Crystal record: La2ZnNbO6 (P4/mmm)

La2ZnNbO6 was modelled from La2NiVO6 (P4/mmm; itself made from LaVO3 by substitution) by replacing Ni by Cu, then replacing Cu by Zn, then replacing V by Nb.

PBEsol: plane-wave DFT (GPAW), gave the structure
PET-OMat-S: machine-learned potential, relaxed for itself

Computing times, on virtual CPUs of a shared server
Method | k-points | One run
PBEsol (GPAW) | 8×8×4 | 2.8 min on 8 CPUs
rSCAN (VASP) | 8×8×4 | not given
PET-OMat-S | n/a | under 1 s on 1 CPU
One run is the wall time to compute the 10-atom cell from scratch, at fixed geometry with those k-points, plus any analysis of its bands, orbitals and charges, which differs between methods.

A machine-learned potential finds that this structure, once disturbed, distorts and gains at least 128 meV per atom. The density of states is a broadened average over interpolated bands, and can be 20% or more from the value at the Fermi level itself.

Method | Formation energy (eV/atom) | Volume per atom (Å³) | Density of states at E_F (states/eV per atom)
PBEsol | −2.737 | 12.65 | 0.38
PET-OMat-S | n/a | 13.26 | n/a

It has no band gap in PBEsol, and the states at the Fermi level are mainly Nb d and La f.

At 0 K, PET-OMat-S finds it unstable, with imaginary vibration at the zone centre (down to 107i cm⁻¹).

data_La2ZnNbO6
_symmetry_space_group_name_H-M 'P4/mmm'
_symmetry_Int_Tables_number 123
_cell_length_a 3.943
_cell_length_b 3.943
_cell_length_c 8.136
_cell_angle_alpha 90
_cell_angle_beta 90
_cell_angle_gamma 90
loop_
_atom_site_label
_atom_site_fract_x
_atom_site_fract_y
_atom_site_fract_z
O1 0 0 0.2549
O2 0 0.5 0
O3 0 0.5 0.5
Nb1 0 0 0.5
Zn1 0 0 0
La1 0.5 0.5 0.2152